Relaxed structures: ScInN2

In ScInN2, every In atom was replaced by Al, Ga or Y. Each began in the structure of ScInN2, and the atoms and the lattice relaxed within its symmetry.

ScAlN2 (P4/mmm), relaxed in LDA (VASP):
{"group": "P4/mmm", "cell": {"a": 3.014, "c": 4.283}, "sites": [["Al", "1a", 0, 0, 0], ["N", "1b", 0, 0, 0.5], ["N", "1c", 0.5, 0.5, 0], ["Sc", "1d", 0.5, 0.5, 0.5]]}

ScGaN2 (P4/mmm), unstable to distortion according to a learned potential, relaxed in LDA (VASP):
{"group": "P4/mmm", "cell": {"a": 3.059, "c": 4.363}, "sites": [["Ga", "1a", 0, 0, 0], ["N", "1b", 0, 0, 0.5], ["N", "1c", 0.5, 0.5, 0], ["Sc", "1d", 0.5, 0.5, 0.5]]}

ScYN2 (P4/mmm), relaxed in LDA (VASP):
{"group": "P4/mmm", "cell": {"a": 3.29, "c": 4.64}, "sites": [["N", "1b", 0, 0, 0.5], ["N", "1c", 0.5, 0.5, 0], ["Sc", "1d", 0.5, 0.5, 0.5], ["Y", "1a", 0, 0, 0]]}

ScGaN2 (P4/mmm), held on the lattice of ScInN2, relaxed in LDA (VASP):
{"group": "P4/mmm", "cell": {"a": 3.194, "c": 4.569}, "sites": [["Ga", "1a", 0, 0, 0], ["N", "1b", 0, 0, 0.5], ["N", "1c", 0.5, 0.5, 0], ["Sc", "1d", 0.5, 0.5, 0.5]]}
